Computed properties of PbHg2S2Se (P3m1)

PbHg2S2Se was modelled from PbCd2S2Se (P3m1; itself made from CdS by substitution) by replacing Cd by Hg.

Method
The geometry is from PBE (VASP, 450 eV cutoff) under symmetry constraints. Single-point runs followed with the hybrid HSE06 (PySCF) and r2SCAN (VASP). Values from the machine-learned potential PET-MAD-S 1.6 follow a separate relaxation.

Computing times, on virtual CPUs of a shared server
Method | k-points | One run
PBE (VASP) | 7×7×2 | not given
r2SCAN (VASP) | 7×7×2 | not given
HSE06 (PySCF) | 4×4×1 | 33 min on 1 CPU
PET-MAD-S 1.6 | n/a | under 1 s on 1 CPU
One run is the wall time to compute the 6-atom cell from scratch, at fixed geometry with those k-points, plus any analysis of its bands, orbitals and charges, which differs between methods.

A machine-learned potential finds that this structure, once disturbed, distorts and gains at least 46 meV per atom. Spin-orbit coupling is left out of the properties listed below, though the crystal holds Hg and Pb. The formation energy's elemental references include the S8 molecule.

Properties
Property | PBE | HSE06 | PET-MAD-S 1.6 | r2SCAN
Band gap (eV) | 0.27 | 0.72 | n/a | 0.47
Formation energy (eV/atom) | −0.212 | n/a | −0.300 | n/a
Volume per atom (Å³) | 31.26 | n/a | 30.30 | n/a

The PBE gap is so narrow that the bands may be crossed or inverted.

Stability
At 0 K, PET-MAD-S 1.6 finds a vibration that is very soft or unstable.

Structure
data_PbHg2S2Se
_symmetry_space_group_name_H-M 'P3m1'
_symmetry_Int_Tables_number 156
_cell_length_a 4.377
_cell_length_b 4.377
_cell_length_c 11.306
_cell_angle_alpha 90
_cell_angle_beta 90
_cell_angle_gamma 120
loop_
_atom_site_label
_atom_site_fract_x
_atom_site_fract_y
_atom_site_fract_z
S1 0.6667 0.3333 0.5614
S2 0.3333 0.6667 0.939
Se1 0 0 0.2483
Hg1 0 0 0.0043
Hg2 0.6667 0.3333 0.3268
Pb1 0.3333 0.6667 0.6702

Pb has 4 S at 2.81 to 3.04 Å.